Relaxed structures: NaCu7O4

Shear strain was applied to NaCu7O4 between [010] and [001]. The strain is the decrease of the right angle between them, in hundredths of a radian. Indices refer to the conventional cell of the ordered crystal (C2/m). Only the atoms relaxed in the strained cells.

NaCu7O4 (C2/m), relaxed in PBE (VASP):
{"group": "C2/m", "cell": {"a": 6.337, "b": 6.045, "c": 8.886, "beta": 94.67}, "sites": [["Cu", "2a", 0, 0, 0], ["Cu", "2b", 0, 0.5, 0], ["Cu", "2c", 0, 0, 0.5], ["Cu", "8j", 0.2288, 0.2388, 0.7718], ["Na", "2d", 0, 0.5, 0.5], ["O", "4i", 0.2268, 0, 0.6414], ["O", "4i", 0.2366, 0.5, 0.8848]]}

NaCu7O4 (C2/m), +1.5% shear strain between [010] and [001], relaxed in PBE (VASP):
{"group": "P-1", "cell": {"a": 4.376, "b": 4.382, "c": 8.884, "alpha": 86.03, "beta": 87.21, "gamma": 87.32}, "sites": [["Cu", "1a", 0, 0, 0], ["Cu", "1b", 0, 0, 0.5], ["Cu", "1e", 0.5, 0.5, 0], ["Cu", "2i", 0.0039, 0.5401, 0.7716], ["Cu", "2i", 0.4756, 0.9844, 0.2281], ["Na", "1h", 0.5, 0.5, 0.5], ["O", "2i", 0.2366, 0.2169, 0.3587], ["O", "2i", 0.2589, 0.2677, 0.8847]]}

NaCu7O4 (C2/m), +3% shear strain between [010] and [001], relaxed in PBE (VASP):
{"group": "P-1", "cell": {"a": 4.374, "b": 4.385, "c": 8.885, "alpha": 85.44, "beta": 87.81, "gamma": 87.32}, "sites": [["Cu", "1a", 0, 0, 0], ["Cu", "1b", 0, 0, 0.5], ["Cu", "1e", 0.5, 0.5, 0], ["Cu", "2i", 0.0045, 0.5404, 0.7712], ["Cu", "2i", 0.4758, 0.9847, 0.228], ["Na", "1h", 0.5, 0.5, 0.5], ["O", "2i", 0.2395, 0.2138, 0.3588], ["O", "2i", 0.2611, 0.2656, 0.8846]]}

NaCu7O4 (C2/m), +4.5% shear strain between [010] and [001], relaxed in PBE (VASP):
{"group": "P-1", "cell": {"a": 4.371, "b": 4.388, "c": 8.886, "alpha": 84.85, "beta": 88.4, "gamma": 87.33}, "sites": [["Cu", "1a", 0, 0, 0], ["Cu", "1b", 0, 0, 0.5], ["Cu", "1e", 0.5, 0.5, 0], ["Cu", "2i", 0.0038, 0.542, 0.7709], ["Cu", "2i", 0.4771, 0.984, 0.2278], ["Na", "1h", 0.5, 0.5, 0.5], ["O", "2i", 0.2433, 0.2094, 0.359], ["O", "2i", 0.2621, 0.2646, 0.8846]]}
